Relaxed structures: ZnPbTi4N2

In ZnPbTi4N2, one Ti atom in 16 (site 2 of 2) was replaced by Al, Co or In. All runs used one cell of 32 atoms, in which the atoms and the lattice relaxed.

Al substituting for Ti (site 2 of 2) in ZnPbTi4N2 (P-6m2), 1 in 16, relaxed in r2SCAN+rVV10:
{"group": "P3m1", "cell": {"a": 6.17, "c": 13.483}, "sites": [["Al", "1a", 0, 0, 0.3135], ["N", "1c", "2/3", "1/3", 0.2403], ["N", "1c", "2/3", "1/3", 0.7621], ["N", "3d", 0.1616, 0.3232, 0.2423], ["N", "3d", 0.1666, 0.3331, 0.7596], ["Pb", "1b", "1/3", "2/3", 0.4999], ["Pb", "3d", 0.3332, 0.1666, 0.5001], ["Ti", "1a", 0, 0, 0.6752], ["Ti", "1b", "1/3", "2/3", 0.1635], ["Ti", "1b", "1/3", "2/3", 0.8398], ["Ti", "3d", 0.3321, 0.1661, 0.8406], ["Ti", "3d", 0.3395, 0.1697, 0.1581], ["Ti", "3d", 0.5011, 0.0023, 0.3222], ["Ti", "3d", 0.5012, 0.0025, 0.6788], ["Zn", "1a", 0, 0, 0.0002], ["Zn", "3d", 0.0109, 0.5054, 0.0002]]}

Al substituting for Ti (site 2 of 2) in ZnPbTi4N2 (P-6m2), 1 in 16, relaxed in rVV10:
{"group": "P3m1", "cell": {"a": 6.261, "c": 13.662}, "sites": [["Al", "1a", 0, 0, 0.3122], ["N", "1c", "2/3", "1/3", 0.2397], ["N", "1c", "2/3", "1/3", 0.7629], ["N", "3d", 0.1614, 0.3228, 0.2414], ["N", "3d", 0.1666, 0.3331, 0.7604], ["Pb", "1b", "1/3", "2/3", 0.5001], ["Pb", "3d", 0.3335, 0.1667, 0.5002], ["Ti", "1a", 0, 0, 0.6766], ["Ti", "1b", "1/3", "2/3", 0.1629], ["Ti", "1b", "1/3", "2/3", 0.8403], ["Ti", "3d", 0.332, 0.166, 0.8407], ["Ti", "3d", 0.3398, 0.1699, 0.1578], ["Ti", "3d", 0.5009, 0.0019, 0.3206], ["Ti", "3d", 0.5012, 0.0025, 0.6805], ["Zn", "1a", 0, 0, 0.0002], ["Zn", "3d", 0.0081, 0.504, 0]]}

Co substituting for Ti (site 2 of 2) in ZnPbTi4N2 (P-6m2), 1 in 16, relaxed in r2SCAN+rVV10:
{"group": "P3m1", "cell": {"a": 6.173, "c": 13.438}, "sites": [["Co", "1a", 0, 0, 0.2972], ["N", "1c", "2/3", "1/3", 0.243], ["N", "1c", "2/3", "1/3", 0.7607], ["N", "3d", 0.1671, 0.3341, 0.7605], ["N", "3d", 0.1711, 0.3421, 0.2399], ["Pb", "1b", "1/3", "2/3", 0.5003], ["Pb", "3d", 0.3302, 0.1651, 0.4985], ["Ti", "1a", 0, 0, 0.6779], ["Ti", "1b", "1/3", "2/3", 0.1564], ["Ti", "1b", "1/3", "2/3", 0.8422], ["Ti", "3d", 0.0023, 0.5012, 0.3234], ["Ti", "3d", 0.3325, 0.1663, 0.8405], ["Ti", "3d", 0.333, 0.1665, 0.1637], ["Ti", "3d", 0.5003, 0.0005, 0.6794], ["Zn", "1a", 0, 0, 0.0017], ["Zn", "3d", 0.5046, 0.0093, 0.001]]}

Co substituting for Ti (site 2 of 2) in ZnPbTi4N2 (P-6m2), 1 in 16, relaxed in rVV10:
{"group": "P3m1", "cell": {"a": 6.268, "c": 13.603}, "sites": [["Co", "1a", 0, 0, 0.297], ["N", "1c", "2/3", "1/3", 0.2424], ["N", "1c", "2/3", "1/3", 0.7614], ["N", "3d", 0.167, 0.3339, 0.7611], ["N", "3d", 0.1713, 0.3426, 0.239], ["Pb", "1b", "1/3", "2/3", 0.5006], ["Pb", "3d", 0.3307, 0.1653, 0.4986], ["Ti", "1a", 0, 0, 0.6794], ["Ti", "1b", "1/3", "2/3", 0.156], ["Ti", "1b", "1/3", "2/3", 0.8422], ["Ti", "3d", 0.0028, 0.5014, 0.3218], ["Ti", "3d", 0.3325, 0.1662, 0.8407], ["Ti", "3d", 0.333, 0.1665, 0.1633], ["Ti", "3d", 0.5003, 0.0007, 0.6811], ["Zn", "1a", 0, 0, 0.0016], ["Zn", "3d", 0.5038, 0.0075, 0.0009]]}

In substituting for Ti (site 2 of 2) in ZnPbTi4N2 (P-6m2), 1 in 16, relaxed in r2SCAN+rVV10:
{"group": "P3m1", "cell": {"a": 6.188, "c": 13.756}, "sites": [["In", "1a", 0, 0, 0.3351], ["N", "1c", "2/3", "1/3", 0.2376], ["N", "1c", "2/3", "1/3", 0.7629], ["N", "3d", 0.1672, 0.3343, 0.7635], ["N", "3d", 0.1737, 0.3474, 0.2275], ["Pb", "1b", "1/3", "2/3", 0.4975], ["Pb", "3d", 0.3399, 0.17, 0.5101], ["Ti", "1a", 0, 0, 0.6795], ["Ti", "1b", "1/3", "2/3", 0.1503], ["Ti", "1b", "1/3", "2/3", 0.8451], ["Ti", "3d", 0.0005, 0.5003, 0.3167], ["Ti", "3d", 0.0013, 0.5006, 0.6843], ["Ti", "3d", 0.3324, 0.1662, 0.8408], ["Ti", "3d", 0.3362, 0.1681, 0.157], ["Zn", "1a", 0, 0, 0.9986], ["Zn", "3d", 0.5067, 0.0134, 0.9978]]}

In substituting for Ti (site 2 of 2) in ZnPbTi4N2 (P-6m2), 1 in 16, relaxed in rVV10:
{"group": "P3m1", "cell": {"a": 6.277, "c": 14.091}, "sites": [["In", "1a", 0, 0, 0.3383], ["N", "1c", "2/3", "1/3", 0.2354], ["N", "1c", "2/3", "1/3", 0.7647], ["N", "3d", 0.1673, 0.3346, 0.7667], ["N", "3d", 0.1765, 0.353, 0.2218], ["Pb", "1b", "1/3", "2/3", 0.495], ["Pb", "3d", 0.3398, 0.1699, 0.5145], ["Ti", "1a", 0, 0, 0.6855], ["Ti", "1b", "1/3", "2/3", 0.1449], ["Ti", "1b", "1/3", "2/3", 0.8472], ["Ti", "3d", 0.0027, 0.5013, 0.6887], ["Ti", "3d", 0.0041, 0.5021, 0.3102], ["Ti", "3d", 0.3328, 0.1664, 0.8422], ["Ti", "3d", 0.3339, 0.1669, 0.1557], ["Zn", "1a", 0, 0, 0.9982], ["Zn", "3d", 0.5081, 0.0163, 0.9972]]}
